Relaxed structures from a DFT study of Na on Si's site in GeSi (F-43m)

They can include metastable forms and reference structures, such as a clean host or a free molecule. Learned potentials proposed many of the starting structures, and made any amorphous part.

A periodic cell (Ge27NaSi26, charge -3), relaxed in r2SCAN:
54
Lattice="-8.3202 0 8.3202 0 8.3202 8.3202 -8.3202 8.3202 0" pbc="T T T"
Ge -0.778 3.543 3.56
Si -4.121 4.145 4.141
Si -6.847 6.92 4.08
Si -9.733 9.619 4.173
Ge -5.551 5.504 5.5
Ge -8.283 8.235 5.503
Ge -8.289 2.71 5.589
Ge -11.133 11.002 5.575
Si -6.818 4.081 6.943
Si -9.684 6.889 6.92
Si -4.117 6.884 6.882
Si -6.918 9.669 6.89
Si -9.687 12.459 6.874
Si -12.547 9.712 6.999
Ge -8.261 5.48 8.263
Ge -11.105 8.274 8.293
Ge -5.512 8.274 8.28
Ge -8.31 11.056 8.286
Ge -11.046 13.82 8.304
Ge -16.441 8.395 8.511
Ge -13.978 10.934 8.466
Si -12.465 12.414 9.604
Si -9.642 15.223 9.624
Si -9.729 4.196 9.651
Si -6.906 6.893 9.683
Si -12.554 6.991 9.717
Si -9.705 9.671 9.68
Si -4.123 9.665 9.691
Si -6.916 12.449 9.686
Na -15.905 10.39 10.289
Ge -14.072 8.436 10.866
Ge -11.14 5.597 11.024
Ge -13.798 13.806 11.034
Ge -8.299 8.29 11.076
Ge -11.118 11.037 11.074
Ge -5.519 11.054 11.082
Ge -8.31 13.829 11.088
Ge -11.058 16.546 11.052
Si -12.527 9.564 12.377
Si -9.701 6.919 12.47
Si -6.905 9.669 12.483
Si -9.671 12.389 12.462
Si -15.19 12.509 12.486
Si -12.463 15.206 12.465
Ge -11.076 8.337 13.84
Ge -13.825 11.025 13.803
Ge -11.062 13.795 13.843
Ge -16.571 13.906 13.893
Ge -13.841 16.592 13.886
Si -12.463 12.419 15.24
Si -9.61 9.556 15.303
Si -15.268 15.299 15.314
Ge -11.03 11.021 16.604
Ge -13.842 13.839 16.614

A periodic cell (Ge27NaSi26, charge -1), relaxed in r2SCAN:
54
Lattice="-8.3202 0 8.3202 0 8.3202 8.3202 -8.3202 8.3202 0" pbc="T T T"
Ge -5.511 2.788 2.802
Ge -8.272 5.557 2.834
Ge -11.049 8.34 2.825
Si -6.827 6.982 4.139
Si -4.121 4.174 4.193
Si -9.624 9.707 4.182
Ge -8.285 2.784 5.584
Ge -11.043 5.544 5.589
Ge -5.526 5.573 5.557
Ge -13.801 8.345 5.585
Ge -8.251 8.304 5.564
Ge -11.043 11.122 5.593
Si -4.119 6.944 6.946
Si -6.88 4.172 6.965
Si -9.664 6.953 6.969
Si -12.457 9.719 7.013
Si -6.894 9.724 6.953
Si -9.664 12.52 6.977
Ge -0.731 7.545 7.58
Ge -11.054 2.781 8.348
Ge -8.279 5.557 8.349
Ge -5.51 8.323 8.341
Ge -8.286 11.1 8.349
Ge -13.8 5.558 8.363
Ge -11.069 8.312 8.376
Ge -13.869 11.124 8.394
Ge -11.107 13.854 8.389
Na -15.959 9.316 9.079
Si -9.676 4.183 9.742
Si -6.89 6.944 9.743
Si -9.68 9.724 9.741
Si -4.122 9.713 9.738
Si -6.902 12.501 9.732
Si -12.493 6.99 9.798
Si -12.491 12.454 9.763
Si -9.713 15.216 9.787
Ge -14.045 8.475 10.908
Ge -11.084 5.579 11.111
Ge -8.287 8.327 11.123
Ge -11.091 11.075 11.14
Ge -16.601 11.178 11.145
Ge -13.814 13.885 11.139
Si -12.572 9.646 12.38
Si -9.689 6.953 12.509
Si -6.894 9.716 12.514
Si -15.184 12.477 12.489
Si -9.675 12.47 12.505
Si -12.423 15.275 12.531
Ge -11.155 8.376 13.8
Ge -13.812 11.075 13.866
Ge -16.58 13.883 13.874
Si -9.747 9.722 15.205
Si -12.448 12.475 15.279
Si -15.157 15.237 15.254

A periodic cell (Ge27NaSi26, charge -1, atomic moments summing to 1 μB), relaxed in r2SCAN:
54
Lattice="-8.3202 0 8.3202 0 8.3202 8.3202 -8.3202 8.3202 0" pbc="T T T"
Ge -2.837 5.583 2.751
Ge -0.409 3.092 3.188
Si -6.891 6.971 4.067
Si -4.162 4.14 4.153
Si -9.751 9.594 4.207
Ge -5.565 5.578 5.481
Ge -8.289 8.244 5.545
Ge -11.096 11.038 5.542
Ge -5.52 11.011 5.532
Ge -8.301 13.898 5.606
Si -6.938 4.163 6.853
Si -9.703 6.875 6.933
Si -4.14 6.902 6.912
Si -12.43 9.594 6.884
Si -6.934 9.669 6.933
Si -9.702 12.455 6.932
Ge -5.144 3.073 7.922
Ge -8.307 5.487 8.328
Ge -11.092 8.244 8.348
Ge -5.534 8.272 8.31
Ge -2.752 11.012 8.299
Ge -8.316 11.057 8.322
Ge -5.538 13.842 8.315
Ge -11.028 13.899 8.333
Ge -16.429 8.454 8.522
Si -9.786 4.168 9.694
Si -6.929 6.898 9.707
Si -12.573 6.975 9.745
Si -9.705 9.668 9.702
Si -4.155 9.669 9.71
Na -15.263 10.739 9.712
Si -12.393 12.483 9.719
Si -6.93 12.46 9.705
Si -9.614 15.291 9.669
Ge -14.077 8.461 10.885
Ge -8.325 8.272 11.101
Ge -11.104 11.012 11.117
Ge -5.547 11.057 11.09
Ge -13.869 13.807 11.084
Ge -8.32 13.842 11.098
Ge -11.09 16.564 11.065
Si -12.544 9.57 12.412
Si -9.724 6.904 12.496
Si -6.926 9.668 12.48
Si -9.691 12.425 12.472
Si -12.475 15.194 12.48
Si -15.236 12.484 12.563
Ge -11.092 8.327 13.865
Ge -8.335 11.013 13.884
Ge -11.089 13.791 13.867
Ge -13.891 16.564 13.866
Si -9.636 9.57 15.318
Si -12.485 12.424 15.264
Si -15.286 15.289 15.34

A periodic cell (Ge27NaSi26, charge +1), relaxed in r2SCAN:
54
Lattice="-8.3202 0 8.3202 0 8.3202 8.3202 -8.3202 8.3202 0" pbc="T T T"
Ge -8.19 8.28 0.121
Ge -2.841 5.616 2.777
Ge -0.383 3.07 3.19
Si -4.182 4.169 4.138
Si -6.938 6.977 4.074
Si -9.756 9.594 4.231
Ge -2.767 2.832 5.548
Ge -5.544 5.615 5.479
Ge -8.292 8.263 5.584
Ge -5.524 11.014 5.551
Ge -8.327 13.901 5.596
Si -6.926 4.176 6.856
Si -9.692 6.861 6.944
Si -4.143 6.927 6.921
Si -12.403 9.595 6.881
Si -6.926 9.676 6.952
Si -9.669 12.47 6.969
Ge -5.13 3.068 7.933
Ge -11.052 8.263 8.345
Ge -5.532 8.283 8.325
Ge -2.751 11.014 8.324
Ge -8.298 11.059 8.338
Ge -5.512 13.804 8.319
Ge -11.044 13.901 8.309
Ge -8.284 5.503 8.353
Na -15.464 10.653 9.495
Si -9.779 4.177 9.71
Si -6.92 6.913 9.717
Si -12.562 6.981 9.699
Si -9.685 9.677 9.71
Si -4.157 9.674 9.718
Si -12.405 12.471 9.742
Si -6.92 12.456 9.716
Si -9.65 15.238 9.745
Ge -14.106 8.431 10.857
Ge -8.31 8.284 11.104
Ge -11.086 11.011 11.114
Ge -5.542 11.058 11.094
Ge -13.876 13.826 11.082
Ge -8.318 13.803 11.124
Ge -11.112 16.583 11.085
Si -12.572 9.599 12.386
Si -9.713 6.927 12.494
Si -6.916 9.674 12.479
Si -9.699 12.413 12.499
Si -12.467 15.185 12.488
Si -15.22 12.474 12.556
Ge -13.868 16.584 13.844
Ge -11.104 8.336 13.852
Ge -8.311 11.014 13.884
Ge -11.081 13.797 13.876
Si -9.639 9.595 15.317
Si -12.458 12.413 15.258
Si -15.212 15.237 15.306

A periodic cell (Ge27NaSi26, charge -2, atomic moments summing to 0.5 μB), relaxed in r2SCAN:
54
Lattice="-8.3202 0 8.3202 0 8.3202 8.3202 -8.3202 8.3202 0" pbc="T T T"
Ge -2.816 5.527 2.779
Ge -8.375 11.031 2.837
Si -6.925 7.01 4.08
Si -4.194 4.158 4.188
Si -9.731 9.675 4.185
Ge -5.616 5.618 5.486
Ge -5.55 11.024 5.533
Ge -8.342 8.271 5.553
Ge -2.798 8.336 5.567
Ge -11.141 11.059 5.59
Ge -8.332 13.843 5.593
Si -6.972 4.195 6.878
Si -4.164 6.914 6.934
Si -6.959 9.674 6.943
Si -9.719 6.881 6.959
Si -12.501 9.572 6.953
Si -9.745 12.477 6.969
Ge -4.811 3.451 7.59
Ge -5.562 8.284 8.335
Ge -2.753 11.021 8.328
Ge -8.343 11.066 8.335
Ge -5.553 13.835 8.33
Ge -8.352 5.485 8.364
Ge -11.117 8.232 8.372
Ge -11.034 13.946 8.392
Ge -16.432 8.45 8.524
Na -14.799 10.553 9.252
Si -6.955 6.899 9.731
Si -9.735 9.676 9.722
Si -4.169 9.672 9.732
Si -6.954 12.464 9.727
Si -9.624 15.335 9.703
Si -9.736 4.107 9.761
Si -12.559 6.928 9.782
Si -12.422 12.525 9.752
Ge -14.075 8.451 10.891
Ge -8.352 8.28 11.125
Ge -11.139 11.029 11.132
Ge -5.562 11.063 11.113
Ge -13.909 13.809 11.134
Ge -8.342 13.859 11.118
Ge -11.099 16.592 11.119
Si -12.565 9.569 12.429
Si -9.747 6.896 12.521
Si -6.945 9.673 12.51
Si -15.305 12.43 12.518
Si -9.711 12.431 12.492
Si -12.5 15.2 12.5
Ge -8.354 11.024 13.916
Ge -11.112 13.799 13.893
Ge -13.917 16.546 13.893
Si -9.654 9.565 15.338
Si -12.5 12.404 15.281
Si -15.326 15.241 15.331

A periodic cell (Ge27NaSi26, atomic moments summing to 0.5 μB), relaxed in r2SCAN:
54
Lattice="-8.3202 0 8.3202 0 8.3202 8.3202 -8.3202 8.3202 0" pbc="T T T"
Ge -0.4 3.044 3.198
Si -4.181 4.17 4.136
Si -6.92 6.993 4.061
Si -9.761 9.574 4.225
Ge -2.769 2.817 5.546
Ge -5.556 5.618 5.472
Ge -5.525 11.009 5.544
Ge -8.294 8.252 5.579
Ge -8.31 13.91 5.603
Si -6.915 4.167 6.845
Si -4.138 6.92 6.917
Si -12.408 9.575 6.878
Si -9.688 6.852 6.95
Si -6.93 9.673 6.95
Si -9.674 12.476 6.962
Ge -5.122 3.042 7.918
Ge -8.287 5.476 8.349
Ge -11.056 8.252 8.347
Ge -5.534 8.274 8.323
Ge -2.748 11.009 8.318
Ge -8.302 11.063 8.335
Ge -5.519 13.821 8.314
Ge -11.035 13.909 8.325
Ge -16.447 8.377 8.507
Na -15.435 10.726 9.525
Si -9.791 4.169 9.719
Si -6.921 6.896 9.714
Si -12.577 6.995 9.717
Si -9.685 9.673 9.71
Si -4.157 9.669 9.717
Si -12.394 12.47 9.72
Si -6.923 12.464 9.714
Si -9.63 15.263 9.709
Ge -14.124 8.493 10.837
Ge -11.165 5.619 11.084
Ge -8.312 8.273 11.104
Ge -11.093 11.009 11.114
Ge -5.544 11.058 11.092
Ge -13.879 13.796 11.079
Ge -8.322 13.821 11.118
Ge -11.11 16.565 11.078
Si -12.564 9.58 12.393
Si -9.719 6.921 12.5
Si -6.916 9.669 12.479
Si -9.696 12.411 12.494
Si -12.478 15.172 12.478
Si -15.24 12.471 12.566
Ge -13.875 16.567 13.847
Ge -11.097 8.345 13.861
Ge -8.317 11.008 13.888
Ge -11.083 13.794 13.874
Si -9.626 9.573 15.33
Si -12.464 12.411 15.26
Si -15.247 15.263 15.327

A periodic cell (Ge27NaSi26, charge +1), relaxed in r2SCAN:
54
Lattice="-8.3202 0 8.3202 0 8.3202 8.3202 -8.3202 8.3202 0" pbc="T T T"
Ge -0.281 3.053 3.145
Si -4.165 4.175 4.136
Si -6.921 7.008 4.055
Si -9.724 9.623 4.218
Ge -2.76 2.824 5.54
Ge -5.539 5.627 5.459
Ge -0.01 5.559 5.569
Ge -8.279 8.278 5.574
Ge -5.501 11.023 5.558
Si -6.903 4.196 6.855
Si -9.674 6.882 6.945
Si -4.138 6.926 6.912
Si -12.402 9.623 6.897
Si -6.908 9.682 6.95
Si -9.658 12.453 6.96
Ge -5.154 3.059 8.01
Ge -8.273 5.518 8.348
Ge -2.733 5.553 8.286
Ge -11.044 8.278 8.344
Ge -5.514 8.288 8.323
Ge -2.729 11.02 8.328
Ge -8.28 11.061 8.337
Ge -5.492 13.805 8.326
Ge -8.295 16.47 8.327
Na -7.459 2.261 9.154
Si -9.761 4.194 9.718
Si -6.898 6.918 9.718
Si -12.566 7.011 9.701
Si -9.668 9.683 9.711
Si -4.136 9.674 9.718
Si -6.903 12.455 9.716
Si -12.393 12.478 9.765
Si -9.673 15.192 9.752
Ge -14.144 8.503 10.802
Ge -11.161 5.628 11.086
Ge -8.293 8.288 11.103
Ge -11.062 11.022 11.119
Ge -5.521 11.061 11.094
Ge -8.294 13.803 11.127
Ge -13.845 13.85 11.095
Ge -11.083 16.596 11.089
Si -12.581 9.613 12.359
Si -9.705 6.929 12.482
Si -6.897 9.675 12.48
Si -9.678 12.421 12.509
Si -12.441 15.208 12.498
Si -15.178 12.483 12.551
Ge -11.125 8.332 13.816
Ge -8.289 11.019 13.888
Ge -11.058 13.812 13.882
Ge -13.849 16.595 13.855
Si -9.664 9.589 15.274
Si -12.43 12.421 15.261
Si -15.19 15.195 15.27

A periodic cell (Ge27NaSi26, charge +1), relaxed in r2SCAN:
54
Lattice="-8.3202 0 8.3202 0 8.3202 8.3202 -8.3202 8.3202 0" pbc="T T T"
Ge -2.836 5.611 2.778
Ge -0.428 3.101 3.169
Si -4.195 4.175 4.129
Si -6.957 6.958 4.088
Si -9.774 9.612 4.216
Ge -2.78 2.844 5.543
Ge -5.551 5.61 5.485
Ge -5.546 11.026 5.534
Ge -0.014 5.611 5.603
Ge -8.309 8.279 5.57
Si -6.963 4.189 6.85
Si -9.722 6.888 6.927
Si -4.153 6.94 6.915
Si -12.429 9.611 6.868
Si -6.946 9.692 6.94
Si -9.685 12.492 6.961
Ge -5.163 3.094 7.896
Ge -8.309 5.532 8.332
Ge -2.722 5.612 8.31
Ge -11.077 8.281 8.336
Ge -5.549 8.299 8.31
Ge -2.774 11.032 8.305
Ge -8.318 11.074 8.329
Ge -5.534 13.819 8.298
Ge -16.461 8.378 8.497
Si -9.789 4.188 9.678
Si -6.943 6.935 9.7
Si -12.554 6.958 9.686
Si -9.705 9.69 9.699
Si -4.18 9.695 9.705
Si -12.423 12.495 9.715
Si -6.941 12.477 9.701
Si -9.644 15.286 9.73
Na -15.212 10.648 9.763
Ge -14.057 8.36 10.909
Ge -5.583 5.522 11.064
Ge -8.332 8.299 11.094
Ge -2.813 8.283 11.07
Ge -11.113 11.027 11.094
Ge -5.565 11.079 11.08
Ge -8.344 13.817 11.11
Si -12.566 9.609 12.396
Si -9.726 6.942 12.492
Si -6.937 9.694 12.465
Si -9.729 12.429 12.479
Si -15.249 12.496 12.549
Si -12.493 15.201 12.47
Ge -5.571 8.282 13.83
Ge -11.099 8.353 13.865
Ge -8.337 11.035 13.864
Ge -11.104 13.816 13.858
Si -12.481 12.429 15.238
Si -9.633 9.618 15.326
Si -15.235 15.284 15.318

A periodic cell (Ge27NaSi26, atomic moments summing to 0.5 μB), relaxed in r2SCAN:
54
Lattice="-8.3202 0 8.3202 0 8.3202 8.3202 -8.3202 8.3202 0" pbc="T T T"
Ge -8.153 8.312 0.181
Ge -2.862 5.624 2.775
Ge -0.351 2.993 3.171
Si -4.198 4.173 4.143
Si -6.945 7.011 4.054
Si -9.784 9.585 4.243
Ge -5.571 5.636 5.463
Ge -2.799 2.818 5.561
Ge -8.318 8.254 5.588
Ge -5.536 11.008 5.558
Ge -8.335 13.892 5.6
Si -6.919 4.182 6.839
Si -4.154 6.925 6.922
Si -12.432 9.572 6.889
Si -9.707 6.849 6.959
Si -6.947 9.67 6.959
Si -9.694 12.467 6.971
Ge -5.133 3.047 7.939
Ge -5.55 8.274 8.333
Ge -2.751 11.001 8.338
Ge -8.32 11.058 8.345
Ge -5.528 13.806 8.325
Ge -11.058 13.902 8.328
Ge -8.303 5.478 8.357
Ge -11.075 8.251 8.356
Na -7.321 2.438 9.286
Si -9.802 4.169 9.743
Si -6.937 6.898 9.724
Si -12.603 6.999 9.723
Si -9.705 9.671 9.72
Si -4.17 9.663 9.729
Si -12.411 12.472 9.737
Si -6.938 12.456 9.724
Si -9.66 15.24 9.728
Ge -14.184 8.526 10.796
Ge -8.329 8.273 11.114
Ge -11.11 11.007 11.127
Ge -5.556 11.055 11.101
Ge -13.894 13.801 11.092
Ge -8.335 13.811 11.131
Ge -11.123 16.564 11.094
Si -12.601 9.576 12.384
Si -9.736 6.922 12.51
Si -6.929 9.665 12.488
Si -9.709 12.403 12.509
Si -12.49 15.169 12.493
Si -15.247 12.465 12.571
Ge -11.122 8.352 13.859
Ge -8.324 11.002 13.902
Ge -11.097 13.787 13.887
Ge -13.895 16.559 13.858
Si -9.636 9.56 15.341
Si -12.467 12.398 15.275
Si -15.258 15.227 15.319

A periodic cell (Ge27NaSi26, charge -1), relaxed in r2SCAN:
54
Lattice="-8.3202 0 8.3202 0 8.3202 8.3202 -8.3202 8.3202 0" pbc="T T T"
Ge -8.356 5.584 2.775
Ge -0.271 2.811 3.018
Si -6.959 7.083 4.039
Si -4.229 4.23 4.133
Si -9.859 9.685 4.279
Ge -5.619 5.705 5.436
Ge -5.555 11.043 5.513
Ge -8.368 8.306 5.563
Ge -2.936 2.899 5.678
Si -6.923 4.21 6.798
Si -9.71 6.859 6.941
Si -4.161 6.972 6.897
Si -12.508 9.48 6.934
Si -6.97 9.712 6.928
Si -9.716 12.552 6.971
Ge -4.919 3.231 7.664
Ge -8.313 5.468 8.336
Ge -5.572 8.315 8.308
Ge -2.765 11.04 8.297
Ge -8.344 11.107 8.32
Ge -2.694 5.715 8.357
Ge -11.081 8.223 8.368
Ge -16.397 8.537 8.528
Na -15.049 10.839 9.468
Si -9.765 4.134 9.73
Si -6.951 6.913 9.693
Si -9.725 9.704 9.695
Si -4.189 9.71 9.706
Si -12.37 12.537 9.666
Si -6.964 12.517 9.703
Si -9.615 15.41 9.702
Si -12.59 6.976 9.753
Ge -14.114 8.535 10.824
Ge -5.594 5.468 11.056
Ge -11.142 5.592 11.065
Ge -8.344 8.297 11.085
Ge -2.825 8.306 11.108
Ge -11.13 11.049 11.099
Ge -5.579 11.106 11.079
Si -12.579 9.603 12.385
Si -9.752 6.945 12.488
Si -6.949 9.702 12.465
Si -15.309 12.456 12.511
Si -9.714 12.457 12.46
Si -12.519 15.179 12.455
Ge -5.623 8.224 13.826
Ge -11.116 8.392 13.85
Ge -8.331 5.592 13.882
Ge -8.351 11.047 13.873
Ge -11.121 13.806 13.864
Si -9.642 9.599 15.317
Si -12.51 12.429 15.256
Si -15.334 15.292 15.325
Ge -13.879 13.869 16.618

A periodic cell (Ge27NaSi26, charge -1), relaxed in r2SCAN:
54
Lattice="-8.3202 0 8.3202 0 8.3202 8.3202 -8.3202 8.3202 0" pbc="T T T"
Ge -5.564 5.579 0.036
Ge -8.348 5.562 2.822
Ge -0.558 3.167 3.369
Si -6.896 7.01 4.1
Si -4.191 4.193 4.16
Si -9.738 9.515 4.203
Ge -2.706 2.826 5.491
Ge -5.59 5.599 5.526
Ge -8.296 8.238 5.619
Ge -5.548 11.046 5.578
Si -6.92 4.152 6.917
Si -4.169 6.941 6.936
Si -12.413 9.648 6.89
Si -9.715 6.871 6.997
Si -6.958 9.703 6.979
Si -9.693 12.516 6.968
Ge -5.267 2.905 8.078
Ge -2.784 11.039 8.344
Ge -8.314 5.474 8.384
Ge -2.765 5.588 8.354
Ge -11.091 8.297 8.367
Ge -5.569 8.29 8.351
Ge -8.334 11.101 8.36
Ge -16.512 8.46 8.527
Si -6.959 6.916 9.749
Si -9.725 9.718 9.742
Si -4.193 9.696 9.744
Na -15.591 10.708 9.738
Si -12.448 12.48 9.726
Si -6.956 12.51 9.744
Si -9.662 15.282 9.679
Si -9.836 4.199 9.769
Si -12.621 7.077 9.764
Ge -14.155 8.564 10.9
Ge -11.216 5.672 11.084
Ge -8.349 8.311 11.132
Ge -5.577 11.093 11.119
Ge -13.909 13.803 11.108
Ge -11.145 16.555 11.075
Ge -11.142 11.047 11.154
Si -12.6 9.601 12.431
Si -9.757 6.951 12.528
Si -6.954 9.71 12.514
Si -9.717 12.446 12.514
Si -12.518 15.194 12.505
Si -15.285 12.516 12.619
Ge -11.137 8.385 13.877
Ge -8.36 11.041 13.934
Ge -11.111 13.822 13.905
Ge -13.888 16.621 13.882
Ge -16.625 13.981 13.971
Si -12.509 12.465 15.308
Si -9.681 9.59 15.351
Si -15.292 15.356 15.37

A periodic cell (Ge27NaSi26, charge -1, atomic moments summing to 1 μB), relaxed in r2SCAN:
54
Lattice="-8.3202 0 8.3202 0 8.3202 8.3202 -8.3202 8.3202 0" pbc="T T T"
Ge -2.841 5.593 2.756
Ge -0.186 2.89 2.936
Si -6.935 7.019 4.066
Si -4.195 4.188 4.153
Si -9.754 9.671 4.175
Ge -2.792 2.767 5.524
Ge -5.6 5.635 5.476
Ge -8.336 8.297 5.538
Ge -5.556 11.053 5.52
Ge -0.021 5.589 5.585
Si -6.997 4.231 6.85
Si -9.736 6.92 6.931
Si -4.174 6.959 6.91
Si -12.461 9.636 6.882
Si -6.968 9.712 6.925
Si -9.741 12.504 6.933
Ge -4.987 3.34 7.729
Ge -8.358 5.535 8.342
Ge -2.745 5.631 8.336
Ge -11.124 8.282 8.35
Ge -5.572 8.322 8.311
Ge -8.349 11.104 8.313
Ge -2.772 11.054 8.304
Ge -16.481 8.449 8.487
Na -15.008 10.621 9.405
Si -9.78 4.172 9.72
Si -6.961 6.941 9.707
Si -12.58 6.982 9.746
Si -9.738 9.716 9.696
Si -4.184 9.71 9.709
Si -12.433 12.546 9.745
Si -6.963 12.504 9.699
Si -9.651 15.332 9.68
Ge -14.078 8.462 10.896
Ge -5.598 5.536 11.107
Ge -8.356 8.321 11.096
Ge -2.797 8.296 11.078
Ge -11.136 11.053 11.114
Ge -5.575 11.104 11.084
Ge -8.352 13.881 11.097
Si -12.572 9.611 12.411
Si -9.748 6.941 12.489
Si -6.952 9.715 12.478
Si -15.293 12.493 12.532
Si -9.726 12.468 12.473
Si -12.503 15.238 12.483
Ge -5.604 8.281 13.863
Ge -11.119 8.365 13.855
Ge -8.367 11.053 13.882
Ge -11.126 13.829 13.873
Si -9.672 9.611 15.311
Si -12.512 12.444 15.261
Si -15.316 15.296 15.316
Ge -13.881 13.872 16.626

A periodic cell (Ge27NaSi26, charge -3), relaxed in r2SCAN:
54
Lattice="-8.3202 0 8.3202 0 8.3202 8.3202 -8.3202 8.3202 0" pbc="T T T"
Ge -5.513 2.765 2.764
Ge -8.301 5.541 2.762
Ge -0.775 3.579 3.55
Si -4.109 4.167 4.146
Si -6.832 6.933 4.088
Si -9.722 9.655 4.178
Ge -5.539 5.521 5.507
Ge -8.274 8.258 5.5
Ge -8.287 2.744 5.586
Ge -13.833 8.306 5.574
Ge -11.125 11.028 5.587
Si -6.814 4.106 6.946
Si -9.676 6.915 6.917
Si -4.11 6.912 6.881
Si -6.91 9.695 6.888
Si -9.686 12.496 6.883
Si -12.542 9.745 7.011
Ge -13.826 5.548 8.294
Ge -8.252 5.507 8.259
Ge -11.095 8.298 8.295
Ge -5.504 8.302 8.281
Ge -8.3 11.089 8.282
Ge -11.045 13.857 8.316
Ge -16.422 8.451 8.522
Ge -13.991 10.957 8.478
Si -9.714 4.214 9.639
Si -12.468 12.446 9.609
Si -9.628 15.264 9.623
Si -6.901 6.923 9.682
Si -12.521 6.998 9.721
Si -9.696 9.704 9.675
Si -4.116 9.696 9.692
Si -6.905 12.48 9.684
Na -15.837 10.369 10.4
Ge -14.018 8.424 10.891
Ge -11.114 5.609 11.031
Ge -13.795 13.842 11.041
Ge -8.291 8.323 11.073
Ge -11.111 11.069 11.069
Ge -11.048 16.581 11.056
Si -12.503 9.594 12.388
Si -9.684 6.948 12.473
Si -6.898 9.7 12.486
Si -9.662 12.421 12.453
Si -15.187 12.543 12.494
Si -12.456 15.243 12.468
Ge -11.059 8.361 13.846
Ge -13.819 11.053 13.802
Ge -11.053 13.825 13.835
Ge -16.561 13.939 13.909
Si -12.452 12.447 15.237
Si -9.599 9.587 15.302
Si -15.256 15.334 15.328
Ge -11.022 11.046 16.6

A periodic cell (Ge64NaSi63, charge -3), relaxed in r2SCAN:
128
Lattice="-11.0936 0 11.0936 0 11.0936 11.0936 -11.0936 11.0936 0" pbc="T T T"
Ge -5.543 2.774 2.778
Ge -8.322 5.552 2.769
Ge -11.099 8.341 2.775
Ge -0.766 3.54 3.545
Si -9.639 9.729 4.11
Si -4.134 4.164 4.151
Si -6.939 6.947 4.162
Si -12.521 12.423 4.191
Ge -5.538 5.544 5.529
Ge -8.343 8.323 5.54
Ge -11.07 11.052 5.526
Ge -8.32 2.771 5.552
Ge -11.099 5.541 5.558
Ge -13.916 13.81 5.583
Si -6.928 4.174 6.928
Si -9.706 6.942 6.933
Si -4.158 6.939 6.93
Si -12.48 9.71 6.929
Si -6.933 9.713 6.915
Si -9.716 12.482 6.913
Si -12.474 15.254 6.891
Si -15.318 12.476 6.987
Ge -13.861 5.534 8.325
Ge -8.328 5.555 8.302
Ge -11.106 8.318 8.322
Ge -5.55 8.332 8.316
Ge -13.879 11.088 8.32
Ge -8.323 11.097 8.306
Ge -11.103 13.868 8.306
Ge -13.847 16.631 8.302
Ge -11.079 2.759 8.37
Ge -5.593 2.77 8.362
Ge -19.413 11.094 8.352
Si -9.613 4.128 9.723
Si -12.475 6.924 9.718
Si -6.929 6.935 9.696
Si -15.262 9.714 9.713
Si -9.706 9.71 9.7
Si -4.148 9.713 9.699
Si -12.486 12.484 9.7
Si -6.934 12.48 9.703
Si -15.25 15.266 9.694
Si -9.714 15.256 9.698
Si -12.485 18.036 9.704
Si -18.086 12.53 9.765
Ge -16.638 5.547 11.091
Ge -11.049 5.524 11.056
Ge -19.413 8.34 11.092
Ge -13.874 8.324 11.09
Ge -8.32 8.319 11.089
Ge -16.672 11.095 11.09
Ge -11.095 11.095 11.088
Ge -5.538 11.095 11.092
Ge -13.875 13.867 11.089
Ge -8.323 13.867 11.089
Ge -16.625 16.648 11.092
Ge -11.094 16.644 11.091
Ge -13.871 19.409 11.105
Ge -22.045 11.191 11.246
Ge -19.522 13.761 11.214
Si -12.513 4.212 12.432
Si -18.033 15.226 12.39
Si -12.445 20.809 12.407
Si -9.704 6.929 12.477
Si -15.313 7 12.478
Si -12.483 9.713 12.479
Si -6.931 9.71 12.477
Si -18.094 9.772 12.514
Si -15.273 12.484 12.473
Si -9.712 12.486 12.481
Si -4.148 12.479 12.487
Si -12.485 15.258 12.476
Si -6.933 15.255 12.48
Si -15.257 18.032 12.476
Si -9.711 18.043 12.479
Na -21.416 13.134 13.05
Ge -19.575 11.217 13.708
Ge -13.912 5.603 13.813
Ge -19.367 16.623 13.82
Ge -13.852 22.139 13.837
Ge -11.093 8.322 13.865
Ge -16.695 8.374 13.853
Ge -13.877 11.098 13.861
Ge -8.319 11.094 13.864
Ge -16.681 13.857 13.856
Ge -11.099 13.871 13.871
Ge -13.876 16.637 13.871
Ge -16.645 19.41 13.874
Si -12.478 6.929 15.248
Si -18.073 12.396 15.186
Si -15.269 15.233 15.24
Si -18.035 18.021 15.25
Si -12.473 18.026 15.248
Si -15.252 20.8 15.249
Si -15.267 9.717 15.255
Si -9.708 9.712 15.255
Si -12.484 12.479 15.257
Si -6.932 12.482 15.256
Si -20.747 15.306 15.277
Si -9.704 15.259 15.257
Ge -13.862 8.326 16.632
Ge -16.65 11.121 16.628
Ge -11.089 11.098 16.649
Ge -19.391 13.832 16.607
Ge -13.871 13.867 16.647
Ge -16.642 16.63 16.636
Ge -19.412 19.418 16.648
Ge -13.869 19.404 16.64
Ge -16.646 22.177 16.647
Ge -22.133 16.695 16.675
Si -12.486 9.716 18.036
Si -15.259 12.473 18.027
Si -9.702 12.482 18.047
Si -18.04 15.243 18.014
Si -12.464 15.229 18.049
Si -15.255 18.017 18.03
Si -18.035 20.807 18.035
Si -20.802 18.094 18.08
Ge -13.86 11.122 19.417
Ge -16.64 13.873 19.411
Ge -19.415 16.643 19.409
Ge -16.642 19.408 19.415
Ge -22.178 19.465 19.462
Si -12.417 12.389 20.847
Si -15.241 15.239 20.813
Si -18.035 18.026 20.807
Si -20.837 20.858 20.861
Ge -13.834 13.826 22.168
